Relaxed structures: PbI2

Sheets with different numbers of (0001) layers were taken from layered PbI2, stacked as in the bulk. Each sheet stands free in vacuum, and its atoms and in-plane lattice relaxed.

PbI2 (P-3m1), relaxed in r2SCAN+D3(BJ) (VASP):
{"group": "P-3m1", "cell": {"a": 4.582, "c": 7.085}, "sites": [["I", "2d", "1/3", "2/3", 0.2645], ["Pb", "1a", 0, 0, 0]]}

A sheet of PbI2 (P-3m1), 1 layer, relaxed in r2SCAN+D3(BJ) (VASP):
3
Lattice="4.5806 0 0 -2.2903 3.9669 0 0 0 16.7782" pbc="T T F"
I 2.29 1.322 6.506
Pb 0 0 8.389
I 0 2.645 10.272

A sheet of PbI2 (P-3m1), 2 layers, relaxed in r2SCAN+D3(BJ) (VASP):
6
Lattice="4.5838 0 0 -2.2919 3.9697 0 0 0 23.7517" pbc="T T F"
I 2.292 1.323 6.457
Pb 0 0 8.335
I 0 2.646 10.209
I 2.292 1.323 13.543
Pb 0 0 15.417
I 0 2.646 17.295

A sheet of PbI2 (P-3m1), 3 layers, relaxed in r2SCAN+D3(BJ) (VASP):
9
Lattice="4.58 0 0 -2.29 3.9664 0 0 0 30.7252" pbc="T T F"
I 2.29 1.322 6.377
Pb 0 0 8.259
I 0 2.644 10.137
I 2.29 1.322 13.486
Pb 0 0 15.363
I 0 2.644 17.239
I 2.29 1.322 20.588
Pb 0 0 22.467
I 0 2.644 24.348
